Relaxed structures: Cd2SeTe

In Cd2SeTe, every Cd atom was replaced by Mn or Pb. Each began in the structure of Cd2SeTe, and the atoms and the lattice relaxed within its symmetry.

Cd2SeTe (P3m1), relaxed in SG4 (VASP):
{"group": "P3m1", "cell": {"a": 4.45, "c": 7.273}, "sites": [["Cd", "1a", 0, 0, 0.016], ["Cd", "1b", "1/3", "2/3", 0.484], ["Se", "1b", "1/3", "2/3", 0.1215], ["Te", "1a", 0, 0, 0.6285]]}

Cd2SeTe (P3m1), relaxed in optB88-vdW (VASP):
{"group": "P3m1", "cell": {"a": 4.512, "c": 7.41}, "sites": [["Cd", "1a", 0, 0, 0.9854], ["Cd", "1b", "1/3", "2/3", 0.516], ["Se", "1b", "1/3", "2/3", 0.8775], ["Te", "1a", 0, 0, 0.3712]]}

Cd2SeTe (P3m1), relaxed in r2SCAN+rVV10 (our DFT code):
{"group": "P3m1", "cell": {"a": 4.459, "c": 7.303}, "sites": [["Cd", "1a", 0, 0, 0.0158], ["Cd", "1b", "1/3", "2/3", 0.4836], ["Se", "1b", "1/3", "2/3", 0.1218], ["Te", "1a", 0, 0, 0.6288]]}

Cd2SeTe (P3m1), relaxed in HISS (our DFT code):
{"group": "P3m1", "cell": {"a": 4.466, "c": 7.312}, "sites": [["Cd", "1a", 0, 0, 0.5157], ["Cd", "1b", "1/3", "2/3", 0.9848], ["Se", "1a", 0, 0, 0.8776], ["Te", "1b", "1/3", "2/3", 0.3719]]}

Mn2SeTe (P3m1), spin-polarized, not the ground state, relaxed in HSE06 (our DFT code):
{"group": "P3m1", "cell": {"a": 4.381, "c": 7.125}, "sites": [["Mn", "1a", 0, 0, 0.02], ["Mn", "1b", "1/3", "2/3", 0.4814], ["Se", "1b", "1/3", "2/3", 0.1202], ["Te", "1a", 0, 0, 0.6284]]}

Mn2SeTe (P3m1), spin-polarized, not the ground state, relaxed in PBEsol (our DFT code):
{"group": "P3m1", "cell": {"a": 4.257, "c": 6.982}, "sites": [["Mn", "1a", 0, 0, 0.9781], ["Mn", "1b", "1/3", "2/3", 0.5217], ["Se", "1b", "1/3", "2/3", 0.8805], ["Te", "1a", 0, 0, 0.3697]]}

Mn2SeTe (P3m1), spin-polarized, not the ground state, relaxed in r2SCAN (our DFT code):
{"group": "P3m1", "cell": {"a": 4.349, "c": 7.093}, "sites": [["Mn", "1a", 0, 0, 0.5195], ["Mn", "1c", "2/3", "1/3", 0.9798], ["Se", "1a", 0, 0, 0.8798], ["Te", "1c", "2/3", "1/3", 0.3709]]}

Mn2SeTe (P3m1), spin-polarized, not the ground state, relaxed in optB88-vdW (VASP):
{"group": "P3m1", "cell": {"a": 4.307, "c": 7.095}, "sites": [["Mn", "1a", 0, 0, 0.0205], ["Mn", "1c", "2/3", "1/3", 0.4784], ["Se", "1c", "2/3", "1/3", 0.1206], ["Te", "1a", 0, 0, 0.6305]]}

Mn2SeTe (P3m1), spin-polarized, not the ground state, relaxed in r2SCAN+rVV10 (our DFT code):
{"group": "P3m1", "cell": {"a": 4.327, "c": 7.061}, "sites": [["Mn", "1a", 0, 0, 0.0205], ["Mn", "1b", "1/3", "2/3", 0.4801], ["Se", "1b", "1/3", "2/3", 0.1197], ["Te", "1a", 0, 0, 0.6296]]}

Mn2SeTe (P3m1), spin-polarized, not the ground state, relaxed in HISS (our DFT code):
{"group": "P3m1", "cell": {"a": 4.382, "c": 7.133}, "sites": [["Mn", "1a", 0, 0, 0.5185], ["Mn", "1b", "1/3", "2/3", 0.9803], ["Se", "1a", 0, 0, 0.8795], ["Te", "1b", "1/3", "2/3", 0.3717]]}

Mn2SeTe (P3m1), spin-polarized, not the ground state, relaxed in LDA (CP2K):
{"group": "P3m1", "cell": {"a": 4.226, "c": 6.918}, "sites": [["Mn", "1a", 0, 0, 0.0225], ["Mn", "1b", "1/3", "2/3", 0.4783], ["Se", "1b", "1/3", "2/3", 0.1192], ["Te", "1a", 0, 0, 0.63]]}

Pb2SeTe (P3m1), unstable to distortion according to a learned potential, relaxed in HSE06 (our DFT code):
{"group": "P3m1", "cell": {"a": 5.352, "c": 6.483}, "sites": [["Pb", "1a", 0, 0, 0.4718], ["Pb", "1c", "2/3", "1/3", 0.9376], ["Se", "1a", 0, 0, 0.9191], ["Te", "1c", "2/3", "1/3", 0.4214]]}

Pb2SeTe (P3m1), unstable to distortion according to a learned potential, relaxed in r2SCAN (our DFT code):
{"group": "P3m1", "cell": {"a": 5.343, "c": 6.51}, "sites": [["Pb", "1a", 0, 0, 0.0613], ["Pb", "1c", "2/3", "1/3", 0.5282], ["Se", "1c", "2/3", "1/3", 0.0802], ["Te", "1a", 0, 0, 0.5803]]}

Pb2SeTe (P3m1), unstable to distortion according to a learned potential, relaxed in SG4 (VASP):
{"group": "P3m1", "cell": {"a": 5.289, "c": 6.365}, "sites": [["Pb", "1a", 0, 0, 0.0664], ["Pb", "1c", "2/3", "1/3", 0.5371], ["Se", "1c", "2/3", "1/3", 0.0722], ["Te", "1a", 0, 0, 0.5744]]}

Pb2SeTe (P3m1), unstable to distortion according to a learned potential, relaxed in optB88-vdW (VASP):
{"group": "P3m1", "cell": {"a": 5.347, "c": 6.529}, "sites": [["Pb", "1a", 0, 0, 0.4692], ["Pb", "1c", "2/3", "1/3", 0.9368], ["Se", "1a", 0, 0, 0.9239], ["Te", "1c", "2/3", "1/3", 0.42]]}

Pb2SeTe (P3m1), unstable to distortion according to a learned potential, relaxed in r2SCAN+rVV10 (our DFT code):
{"group": "P3m1", "cell": {"a": 5.311, "c": 6.445}, "sites": [["Pb", "1a", 0, 0, 0.0637], ["Pb", "1b", "1/3", "2/3", 0.532], ["Se", "1b", "1/3", "2/3", 0.0765], ["Te", "1a", 0, 0, 0.5778]]}

Pb2SeTe (P3m1), unstable to distortion according to a learned potential, relaxed in HISS (our DFT code):
{"group": "P3m1", "cell": {"a": 5.334, "c": 6.455}, "sites": [["Pb", "1a", 0, 0, 0.061], ["Pb", "1c", "2/3", "1/3", 0.5283], ["Se", "1c", "2/3", "1/3", 0.0819], ["Te", "1a", 0, 0, 0.5788]]}

Mn2SeTe (P3m1), held on the lattice of Cd2SeTe, spin-polarized, relaxed in HSE06 (our DFT code):
{"group": "P3m1", "cell": {"a": 4.492, "c": 7.35}, "sites": [["Mn", "1a", 0, 0, 0.5178], ["Mn", "1b", "1/3", "2/3", 0.982], ["Se", "1a", 0, 0, 0.8771], ["Te", "1b", "1/3", "2/3", 0.373]]}

Mn2SeTe (P3m1), held on the lattice of Cd2SeTe, spin-polarized, relaxed in PBEsol (our DFT code):
{"group": "P3m1", "cell": {"a": 4.443, "c": 7.273}, "sites": [["Mn", "1a", 0, 0, 0.9811], ["Mn", "1b", "1/3", "2/3", 0.5189], ["Se", "1b", "1/3", "2/3", 0.8771], ["Te", "1a", 0, 0, 0.3729]]}

Mn2SeTe (P3m1), held on the lattice of Cd2SeTe, spin-polarized, relaxed in r2SCAN (our DFT code):
{"group": "P3m1", "cell": {"a": 4.487, "c": 7.34}, "sites": [["Mn", "1a", 0, 0, 0.0182], ["Mn", "1b", "1/3", "2/3", 0.4817], ["Se", "1b", "1/3", "2/3", 0.1231], ["Te", "1a", 0, 0, 0.627]]}

Mn2SeTe (P3m1), held on the lattice of Cd2SeTe, spin-polarized, relaxed in optB88-vdW (VASP):
{"group": "P3m1", "cell": {"a": 4.512, "c": 7.41}, "sites": [["Mn", "1a", 0, 0, 0.9822], ["Mn", "1b", "1/3", "2/3", 0.5186], ["Se", "1b", "1/3", "2/3", 0.8763], ["Te", "1a", 0, 0, 0.3728]]}

Mn2SeTe (P3m1), held on the lattice of Cd2SeTe, spin-polarized, relaxed in r2SCAN+rVV10 (our DFT code):
{"group": "P3m1", "cell": {"a": 4.46, "c": 7.302}, "sites": [["Mn", "1a", 0, 0, 0.0184], ["Mn", "1b", "1/3", "2/3", 0.4813], ["Se", "1b", "1/3", "2/3", 0.1227], ["Te", "1a", 0, 0, 0.6276]]}

Mn2SeTe (P3m1), held on the lattice of Cd2SeTe, spin-polarized, relaxed in HISS (our DFT code):
{"group": "P3m1", "cell": {"a": 4.466, "c": 7.311}, "sites": [["Mn", "1a", 0, 0, 0.518], ["Mn", "1b", "1/3", "2/3", 0.982], ["Se", "1a", 0, 0, 0.8774], ["Te", "1b", "1/3", "2/3", 0.3726]]}
